Relaxed structures: Cs4HfZrI12

Biaxial strain was applied to Cs4HfZrI12 in the (10-10) plane. Positive strain is tensile. Indices refer to the conventional cell of the ordered crystal (R-3m). On the cubic axes of the simpler crystal in which Zr and Hf aren't told apart, (10-10) is of the type {211}. The atoms and the rest of the lattice relaxed, so that the only stress is the imposed one.

Cs4HfZrI12 (R-3m), -2% biaxial strain in the (10-10) plane, relaxed in PBEsol:
{"group": "C2/m", "cell": {"a": 14.349, "b": 7.996, "c": 13.934, "beta": 110.78}, "sites": [["Cs", "4i", 0.1267, 0.5, 0.8764], ["Cs", "4i", 0.1269, 0, 0.3765], ["Hf", "2a", 0, 0, 0], ["I", "4i", 0.1188, 0, 0.8754], ["I", "4i", 0.1198, 0.5, 0.3748], ["I", "8j", 0.1237, 0.249, 0.1247], ["I", "8j", 0.1245, 0.2496, 0.6255], ["Zr", "2d", 0, 0.5, 0.5]]}

Cs4HfZrI12 (R-3m), -1% biaxial strain in the (10-10) plane, relaxed in PBEsol:
{"group": "C2/m", "cell": {"a": 14.235, "b": 8.077, "c": 14.018, "beta": 110.13}, "sites": [["Cs", "4i", 0.1258, 0.5, 0.8757], ["Cs", "4i", 0.1259, 0, 0.3758], ["Hf", "2a", 0, 0, 0], ["I", "4i", 0.1207, 0, 0.8763], ["I", "4i", 0.1216, 0.5, 0.3756], ["I", "8j", 0.1232, 0.2471, 0.1237], ["I", "8j", 0.1239, 0.2514, 0.6245], ["Zr", "2d", 0, 0.5, 0.5]]}

Cs4HfZrI12 (R-3m), +1% biaxial strain in the (10-10) plane, relaxed in PBEsol:
{"group": "C2/m", "cell": {"a": 14.04, "b": 8.241, "c": 14.199, "beta": 108.94}, "sites": [["Cs", "4i", 0.1243, 0, 0.3746], ["Cs", "4i", 0.1244, 0.5, 0.8747], ["Hf", "2a", 0, 0, 0], ["I", "4i", 0.1237, 0, 0.8777], ["I", "4i", 0.1243, 0.5, 0.3768], ["I", "8j", 0.1223, 0.2431, 0.1216], ["I", "8j", 0.1231, 0.2554, 0.6224], ["Zr", "2d", 0, 0.5, 0.5]]}

Cs4HfZrI12 (R-3m), +2% biaxial strain in the (10-10) plane, relaxed in PBEsol:
{"group": "C2/m", "cell": {"a": 13.954, "b": 8.322, "c": 14.294, "beta": 108.4}, "sites": [["Cs", "4i", 0.1236, 0, 0.3742], ["Cs", "4i", 0.1238, 0.5, 0.8743], ["Hf", "2a", 0, 0, 0], ["I", "4i", 0.1249, 0, 0.8782], ["I", "4i", 0.1254, 0.5, 0.3773], ["I", "8j", 0.1221, 0.2411, 0.1205], ["I", "8j", 0.1229, 0.2574, 0.6212], ["Zr", "2d", 0, 0.5, 0.5]]}

Cs4HfZrI12 (R-3m), +2% biaxial strain in the (10-10) plane, other dimensions held, relaxed in PBEsol:
{"group": "C2/m", "cell": {"a": 14.132, "b": 8.322, "c": 14.358, "beta": 109.15}, "sites": [["Cs", "4i", 0.1241, 0, 0.3746], ["Cs", "4i", 0.1242, 0.5, 0.8746], ["Hf", "2a", 0, 0, 0], ["I", "4i", 0.1231, 0, 0.8792], ["I", "4i", 0.1237, 0.5, 0.3783], ["I", "8j", 0.1218, 0.2411, 0.1208], ["I", "8j", 0.1226, 0.2574, 0.6216], ["Zr", "2d", 0, 0.5, 0.5]]}
